Relaxed structures: RhTe2

In RhTe2, a fraction x of the Rh atoms was replaced by Pt. Every composition used one cell of 6 atoms with 2 of these sites, and the atoms and the lattice relaxed.

RhTe2 (C2/m), relaxed in PBE+D3(BJ) (VASP):
{"group": "C2/m", "cell": {"a": 6.779, "b": 3.911, "c": 5.261, "beta": 90.0}, "sites": [["Rh", "2a", 0, 0, 0], ["Te", "4i", 0.1668, 0.5, 0.2618]]}
